Relaxed structures: Pb6S5Te

One point defect at a time was put into Pb6S5Te: S vacancy (site 2 of 3); Pb vacancy (site 1 of 2). The perfect cell has 36 atoms. Its lattice was held, and the atoms relaxed.

Pb6S5Te (C2/m), relaxed in LDA (VASP):
{"group": "C2/m", "cell": {"a": 7.277, "b": 12.654, "c": 7.285, "beta": 109.73}, "sites": [["Pb", "4i", 0.2372, 0.5, 0.26], ["Pb", "8j", 0.2383, 0.3249, 0.7425], ["S", "2d", 0, 0.5, 0.5], ["S", "4g", 0, 0.3306, 0], ["S", "4h", 0, 0.1585, 0.5], ["Te", "2a", 0, 0, 0]]}

A neutral S vacancy (site 2 of 3) in Pb6S5Te (C2/m), 36-atom cell, relaxed in r2SCAN (our DFT code):
35
Lattice="1.2036 -6.4653 7.0025 1.2036 6.4653 7.0025 -9.9313 0 7.0093" pbc="T T T"
S -1.254 -2.109 3.502
S -1.254 1.986 3.502
Pb 0.103 0.017 5.196
Pb -0.125 4.128 5.266
S -2.395 -4.282 7.042
Te -2.569 -0.054 7.024
S 1.09 2.183 6.965
S 1.203 -2.191 7.147
Pb -5.096 -3.959 8.576
Pb -1.18 -2.337 8.741
Pb -8.607 2.216 8.813
Pb -1.155 2.215 8.764
Pb -4.973 4.202 8.811
Pb -8.674 -2.241 8.898
Pb -5.121 0.04 8.943
S -7.282 -4.386 10.511
S -7.556 -0.153 10.479
S -0.05 0.161 10.505
S -3.953 2.08 10.505
S -3.68 6.313 10.538
S -3.826 -2.014 10.588
Pb -2.562 4.224 12.119
Pb -2.628 -4.25 12.204
Pb -6.262 -2.264 12.205
Pb -2.424 -0.08 12.164
Pb 1.055 2.215 12.246
Pb -6.139 2.506 12.44
S -1.304 -2.191 13.863
S -5.016 -4.279 14.01
Te -5.016 0.131 14.01
Te -8.667 6.411 13.993
Pb -0.204 0.017 15.813
Pb -7.608 -0.08 15.855
S -6.206 -2.014 17.431
Pb -4.911 0.04 19.076

A neutral S vacancy (site 2 of 3) in Pb6S5Te (C2/m), 36-atom cell, relaxed in PBEsol (our DFT code):
35
Lattice="1.1916 -6.3785 6.9137 1.1916 6.3785 6.9137 -9.8124 0 6.917" pbc="T T T"
S -1.238 -2.04 3.457
S -1.238 2.017 3.457
Pb 0.108 0.019 5.144
Pb -0.088 4.134 5.141
Pb -0.115 -4.155 5.18
S -2.461 -4.22 6.902
S 1.188 -2.161 6.935
Te -9.771 -0.024 6.918
Te -2.518 -0.024 6.913
S 1.176 2.158 6.926
S -2.473 4.217 6.894
Pb -4.96 -4.007 8.588
Pb -1.17 2.223 8.648
Pb -1.196 -2.245 8.688
Pb -5.072 -0.038 8.749
Pb -8.513 2.201 8.719
Pb -4.87 4.132 8.66
Pb -8.538 -2.221 8.765
S -3.731 -2.023 10.382
S -7.399 -0.018 10.387
S -0.047 0.014 10.371
S -3.806 2.008 10.359
S -3.698 6.36 10.359
Pb -2.584 -4.178 12.027
Pb -2.391 -0.01 12.016
Pb -2.559 4.158 11.98
Pb -6.025 6.341 11.996
Pb -6.227 -2.246 12.085
Pb -6.137 2.371 12.157
S -4.953 -4.239 13.83
Te -4.953 0.052 13.83
Pb -7.515 -0.01 15.643
Pb -0.202 0.019 15.598
S -6.174 -2.023 17.278
S -6.099 2.008 17.3

A neutral Pb vacancy (site 1 of 2) in Pb6S5Te (C2/m), 36-atom cell, relaxed in r2SCAN (our DFT code):
35
Lattice="1.2036 -6.4653 7.0025 1.2036 6.4653 7.0025 -9.9313 0 7.0093" pbc="T T T"
Pb -2.554 0 1.986
Pb -0.022 -4.072 5.237
Pb -0.022 4.072 5.237
Te -2.389 0 6.768
S -6.274 -2.137 7.112
S -6.274 2.137 7.112
Pb -1.142 -2.233 8.728
Pb -1.142 2.233 8.728
Pb -4.873 -4.143 8.753
Pb -4.99 0 8.77
Pb -4.873 4.143 8.753
S -0.279 -4.272 10.481
S -3.809 -2.045 10.534
S -7.247 0 10.502
S -0.082 0 10.503
S -3.809 2.045 10.534
S -0.279 4.272 10.481
Pb -6.32 -2.135 12.121
Pb -6.32 2.135 12.121
Pb -2.56 -4.182 12.183
Pb -2.371 0 12.199
Pb -2.56 4.182 12.183
S -1.369 -2.182 14.008
Te 2.317 0 14.007
S -1.369 2.182 14.008
S -8.673 -2.288 14.145
Te -5.036 0 14.061
S -8.673 2.288 14.145
Pb -7.388 -4.217 15.773
Pb -7.647 0 15.845
Pb -7.388 4.217 15.773
S -2.63 0 17.499
S -6.34 -2.053 17.568
S -6.34 2.053 17.568
Pb -4.951 0 19.171

A neutral Pb vacancy (site 1 of 2) in Pb6S5Te (C2/m), 36-atom cell, relaxed in PBEsol (our DFT code):
35
Lattice="1.1916 -6.3785 6.9137 1.1916 6.3785 6.9137 -9.8124 0 6.917" pbc="T T T"
Pb -2.54 0 1.919
Pb -7.266 0 5.126
Pb -0.087 -4.018 5.177
Pb -0.087 4.018 5.177
Te -2.279 0 6.638
S -2.496 -4.238 6.911
S -2.496 4.238 6.911
S -6.181 -2.123 6.963
S -6.181 2.123 6.963
Pb -1.186 -2.202 8.647
Pb -1.186 2.202 8.647
Pb -4.88 -4.094 8.697
Pb -8.538 -2.196 8.716
Pb -4.912 0 8.652
Pb -8.538 2.196 8.716
Pb -4.88 4.094 8.697
S -0.212 -4.229 10.324
S -7.164 0 10.339
S -0.212 4.229 10.324
S -3.7 -2.018 10.375
S -0.04 0 10.391
S -3.7 2.018 10.375
Pb -6.302 -2.155 12.027
Pb -2.356 0 12.039
Pb -6.302 2.155 12.027
Pb -2.562 -4.134 12.066
Pb -2.562 4.134 12.066
Te 2.317 0 13.802
S -8.54 -2.236 13.935
Te -4.943 0 13.865
S -8.54 2.236 13.935
Pb -7.575 0 15.594
S -6.204 -2.03 17.305
S -2.57 0 17.268
S -6.204 2.03 17.305

A neutral Pb vacancy (site 1 of 2) in Pb6S5Te (C2/m), 36-atom cell, relaxed in LDA (VASP):
35
Lattice="1.1811 -6.3268 6.8571 1.1811 6.3268 6.8571 -9.7339 0 6.8616" pbc="T T T"
Pb -2.523 0 1.881
Pb -0.093 -3.986 5.129
Pb -7.203 0 5.093
Pb -0.093 3.986 5.129
Te -2.244 0 6.584
S -2.473 -4.206 6.858
S -6.128 -2.11 6.888
S -6.128 2.11 6.888
S -2.473 4.206 6.858
Pb -4.849 -4.061 8.636
Pb -1.182 -2.179 8.579
Pb -4.878 0 8.572
Pb -1.182 2.179 8.579
Pb -4.849 4.061 8.636
Pb -8.49 -2.163 8.682
Pb -8.49 2.163 8.682
S -0.184 -4.21 10.233
S -0.184 4.21 10.233
S -3.663 -2 10.289
S -7.131 0 10.259
S -0.033 0 10.311
S -3.663 2 10.289
Pb -6.26 -2.154 11.941
Pb -2.342 0 11.941
Pb -6.26 2.154 11.941
Pb -2.55 -4.106 11.971
Pb -2.55 4.106 11.971
Te -4.902 0 13.748
Te 2.306 0 13.682
S -8.472 -2.214 13.817
S -8.472 2.214 13.817
Pb -7.518 0 15.455
S -2.544 0 17.124
S -6.155 -2.009 17.158
S -6.155 2.009 17.158
